Computed properties of ZnCu2O3 (P4/nmm)

This crystal was modelled from MgSn2O3 (P4/nmm; itself made from SnO by substitution) by replacing Mg by Zn, then replacing Sn by Cu.

Method
The geometry is from rev-vdW-DF2 (VASP, 520 eV cutoff) under symmetry constraints.

Computing times, on virtual CPUs of a shared server
Method | k-points | One run
rev-vdW-DF2 (VASP) | 8×8×2 | 2.7 min on 4 CPUs
One run is the wall time to compute the 12-atom cell from scratch, at fixed geometry with those k-points, plus any analysis of its bands, orbitals and charges, which differs between methods.

The cell's proportions changed by 35% as it relaxed. A machine-learned potential finds that this structure, once disturbed, distorts and gains at least 68 meV per atom. The density of states is a broadened average over interpolated bands, and can be 20% or more from the value at the Fermi level itself. The orbitals' densities at the program's own Fermi level add up to more than the rev-vdW-DF2 density of states. Two such values in three are over 10% too low, and some by half.

Properties
Method | Formation energy (eV/atom) | Volume per atom (Å³) | Density of states within 0.4 eV of E_F (states/eV per atom)
rev-vdW-DF2 | −0.748 | 12.54 | 0.37

It has no band gap in rev-vdW-DF2, and the states at the Fermi level are mainly Cu d and O p.

Structure
Tetragonal, P4/nmm (No. 129, origin choice 1), with a = 3.879 Å, c = 10.001 Å
O 4f (0, 0, 0.1617), 2b (0, 0, 1/2)
Zn 2c (0, 1/2, 0.4553)
Cu 2c (1/2, 0, 0.1331), 2c (0, 1/2, 0.1837)